Crystal record: Ag5CuAu (P2/m)

Ag5CuAu was modelled from Ag5Cu2 (R-3m) by replacing 50% of the Cu by Au in an ordered pattern.

How was it computed?
We optimised the atoms and lattice with plane-wave PBEsol in VASP, keeping the symmetry. For comparison we relaxed it with the machine-learned potential PET-OMat-S and r2SCAN (VASP).

Computing times, on virtual CPUs of a shared Intel Xeon server
Method | k-points | One run
PBEsol (VASP) | 15×9×3 | 3.8 min on 12 CPUs
r2SCAN (VASP) | 15×9×3 | 10 min on 16 CPUs
SCAN+rVV10 (VASP) | 15×9×3 | 11 min on 16 CPUs
PET-OMat-S | n/a | under 1 s on 1 CPU
One run is the wall time to compute the 14-atom cell from scratch, at fixed geometry with those k-points, plus any analysis of its bands, orbitals and charges, which differs between methods.

The density of states is a broadened average over interpolated bands, and can be 20% or more from the value at the Fermi level itself. The k-mesh alone changes the proportions of a cell here by 1.0%, so axial ratios and single lattice constants are uncertain by about that much.

Where are the atoms?
The crystal is monoclinic, P2/m (No. 10), with a = 4.892 Å, b = 2.826 Å, c = 16.248 Å, β = 96.5°. Its sites are Au 2m (0.170, 0, 0.4364); Cu 2n (0.348, 1/2, 0.5696); Ag 1a (0, 0, 0), 1e (1/2, 1/2, 0), 2m (0.722, 0, 0.1468), 2n (0.222, 1/2, 0.1468), 2n (0.059, 1/2, 0.7071), 2m (0.446, 0, 0.2938).

What is known of its stability?
At 0 K, PET-OMat-S finds no imaginary vibration in a supercell of 56 atoms. Its PBEsol energy of mixing from Ag5Cu2 and Ag5Au2 in the R-3m structure is −22 meV/atom.

What does the calculation predict?
Method | Formation energy (eV/atom) | Volume per atom (Å³) | Bulk modulus (GPa) | Density of states within 0.4 eV of E_F (states/eV per atom)
PBEsol | 0.003 | 15.94 | n/a | 0.26
PET-OMat-S | 0.002 | 16.99 | 97 | n/a
r2SCAN | n/a | 16.53 | n/a | 0.26

It has no band gap in PBEsol.